Relaxed structures: TaSn3SSe7

Sheets with different numbers of (100) layers were taken from layered TaSn3SSe7, stacked as in the bulk. Indices refer to the conventional cell of the ordered crystal (Pm). Each sheet stands free in vacuum, and its atoms and in-plane lattice relaxed.

TaSn3SSe7 (Pm), relaxed in BEEF-vdW (VASP):
{"group": "Pm", "cell": {"a": 6.676, "b": 3.79, "c": 13.629, "beta": 90.62}, "sites": [["S", "1a", 0.2322, 0, 0.1703], ["Se", "1a", 0.2241, 0, 0.6686], ["Se", "1a", 0.7419, 0, 0.8342], ["Se", "1a", 0.8014, 0, 0.3155], ["Se", "1b", 0.2311, 0.5, 0.9176], ["Se", "1b", 0.2423, 0.5, 0.4083], ["Se", "1b", 0.7386, 0.5, 0.5846], ["Se", "1b", 0.7816, 0.5, 0.1045], ["Sn", "1a", 0.9748, 0, 0.4997], ["Sn", "1a", 0.9849, 0, 0.9975], ["Sn", "1b", 0.985, 0.5, 0.7503], ["Ta", "1b", 0.062, 0.5, 0.2488]]}

TaSn3SSe7 (Pm), relaxed in optB88-vdW (CP2K):
{"group": "Pm", "cell": {"a": 6.124, "b": 3.799, "c": 13.728, "beta": 90.53}, "sites": [["S", "1a", 0.25, 0, 0.1736], ["Se", "1a", 0.2499, 0, 0.6679], ["Se", "1a", 0.7193, 0, 0.8336], ["Se", "1a", 0.7805, 0, 0.3155], ["Se", "1b", 0.2519, 0.5, 0.9203], ["Se", "1b", 0.2673, 0.5, 0.405], ["Se", "1b", 0.7185, 0.5, 0.5844], ["Se", "1b", 0.7577, 0.5, 0.1059], ["Sn", "1a", 0.9754, 0, 0.4982], ["Sn", "1a", 0.9777, 0, 0.9973], ["Sn", "1b", 0.9886, 0.5, 0.7498], ["Ta", "1b", 0.0634, 0.5, 0.2484]]}

A sheet of TaSn3SSe7 (Pm), 1 layer, relaxed in r2SCAN+D3(BJ) (our DFT code):
12
Lattice="13.3495 0 0 0 3.7195 0 0 0 16.3776" pbc="T T F"
S 2.233 0 6.649
Se 8.907 0 6.626
Se 5.467 1.86 6.574
Se 12.226 1.86 6.583
Ta 3.323 1.86 7.839
Sn 13.322 0 8.188
Sn 10.019 1.86 8.2
Sn 6.686 0 8.255
Se 4.282 0 9.506
Se 1.339 1.86 9.596
Se 11.149 0 9.794
Se 7.82 1.86 9.817

A sheet of TaSn3SSe7 (Pm), 1 layer, relaxed in rVV10 (our DFT code):
12
Lattice="13.614 0 0 0 3.7979 0 0 0 16.3776" pbc="T T F"
S 2.298 0 6.508
Se 5.586 1.899 6.51
Se 12.433 1.899 6.585
Se 9.074 0 6.675
Ta 3.384 1.899 7.64
Sn 13.569 0 8.226
Sn 10.211 1.899 8.283
Sn 6.814 0 8.358
Se 4.275 0 9.427
Se 1.474 1.899 9.555
Se 11.392 0 9.907
Se 7.981 1.899 9.953

A sheet of TaSn3SSe7 (Pm), 1 layer, relaxed in BEEF-vdW (VASP):
12
Lattice="13.5944 0 0 0 3.7881 0 0 0 16.3776" pbc="T T F"
Se 5.558 1.894 6.526
S 2.298 0 6.561
Se 12.43 1.894 6.586
Se 9.068 0 6.661
Ta 3.383 1.894 7.696
Sn 13.558 0 8.216
Sn 6.8 0 8.327
Sn 10.198 1.894 8.258
Se 4.292 0 9.447
Se 1.441 1.894 9.565
Se 11.371 0 9.872
Se 7.967 1.894 9.91

A sheet of TaSn3SSe7 (Pm), 1 layer, relaxed in optB88-vdW (CP2K):
12
Lattice="13.6107 0 0 0 3.7905 0 0 0 16.3776" pbc="T T F"
S 2.339 0 6.534
Se 5.564 1.895 6.512
Se 12.442 1.895 6.584
Se 9.068 0 6.662
Ta 3.388 1.895 7.669
Sn 13.564 0 8.23
Sn 10.202 1.895 8.264
Sn 6.799 0 8.351
Se 4.275 0 9.441
Se 1.471 1.895 9.555
Se 11.382 0 9.889
Se 7.976 1.895 9.934

A sheet of TaSn3SSe7 (Pm), 2 layers, relaxed in r2SCAN+D3(BJ) (our DFT code):
24
Lattice="13.3605 0 0 0 3.7174 0 0 0 22.4492" pbc="T T F"
Se 8.91 0 6.515
Se 5.445 1.859 6.532
Se 12.267 1.859 6.505
S 2.255 0 6.652
Ta 3.325 1.859 7.875
Sn 13.341 0 8.126
Sn 10.033 1.859 8.081
Sn 6.695 0 8.162
Se 4.321 0 9.502
Se 1.313 1.859 9.579
Se 11.142 0 9.689
Se 7.841 1.859 9.712
Se 5.515 1.859 12.69
Se 12.283 1.859 12.73
S 2.276 0 12.758
Se 8.966 0 12.776
Ta 3.37 1.859 13.935
Sn 0.021 0 14.329
Sn 6.733 0 14.385
Sn 10.074 1.859 14.354
Se 4.323 0 15.612
Se 1.403 1.859 15.718
Se 11.211 0 15.944
Se 7.864 1.859 15.953

A sheet of TaSn3SSe7 (Pm), 2 layers, relaxed in rVV10 (our DFT code):
24
Lattice="13.6637 0 0 0 3.8004 0 0 0 22.4492" pbc="T T F"
S 2.321 0 6.542
Se 5.582 1.9 6.495
Se 12.514 1.9 6.547
Se 9.112 0 6.599
Ta 3.401 1.9 7.684
Sn 13.623 0 8.21
Sn 10.253 1.9 8.199
Sn 6.836 0 8.299
Se 4.32 0 9.445
Se 1.449 1.9 9.569
Se 11.419 0 9.844
Se 8.021 1.9 9.884
S 2.346 0 12.638
Se 5.609 1.9 12.582
Se 9.168 0 12.744
Se 12.572 1.9 12.696
Ta 3.436 1.9 13.762
Sn 0.012 0 14.357
Sn 6.881 0 14.418
Sn 10.299 1.9 14.364
Se 4.354 0 15.53
Se 1.531 1.9 15.689
Se 11.469 0 16
Se 8.051 1.9 16.013

A sheet of TaSn3SSe7 (Pm), 2 layers, relaxed in BEEF-vdW (VASP):
24
Lattice="13.6079 0 0 0 3.7893 0 0 0 22.4492" pbc="T T F"
Se 5.54 1.895 6.215
S 2.295 0 6.28
Se 9.068 0 6.313
Se 12.456 1.895 6.262
Ta 3.379 1.895 7.421
Sn 13.567 0 7.906
Sn 10.204 1.895 7.904
Sn 6.8 0 7.995
Se 4.303 0 9.157
Se 1.42 1.895 9.276
Se 11.361 0 9.53
Se 7.977 1.895 9.567
S 2.354 0 12.941
Se 5.613 1.895 12.9
Se 12.506 1.895 12.986
Se 9.143 0 13.058
Ta 3.44 1.895 14.071
Sn 0.023 0 14.614
Sn 6.862 0 14.709
Sn 10.267 1.895 14.66
Se 4.352 0 15.823
Se 1.508 1.895 15.954
Se 11.443 0 16.272
Se 8.025 1.895 16.297

A sheet of TaSn3SSe7 (Pm), 2 layers, relaxed in optB88-vdW (CP2K):
24
Lattice="13.662 0 0 0 3.7941 0 0 0 22.4492" pbc="T T F"
Se 5.553 1.897 6.476
Se 12.526 1.897 6.53
S 2.359 0 6.551
Se 9.103 0 6.561
Ta 3.399 1.897 7.699
Sn 13.616 0 8.202
Sn 10.242 1.897 8.155
Sn 6.818 0 8.266
Se 4.32 0 9.441
Se 1.449 1.897 9.555
Se 11.402 0 9.804
Se 8.015 1.897 9.836
Se 5.597 1.897 12.606
S 2.392 0 12.671
Se 12.578 1.897 12.719
Se 9.165 0 12.763
Ta 3.442 1.897 13.802
Sn 0.013 0 14.377
Sn 6.869 0 14.435
Sn 10.295 1.897 14.374
Se 4.352 0 15.558
Se 1.534 1.897 15.701
Se 11.469 0 16.008
Se 8.048 1.897 16.021
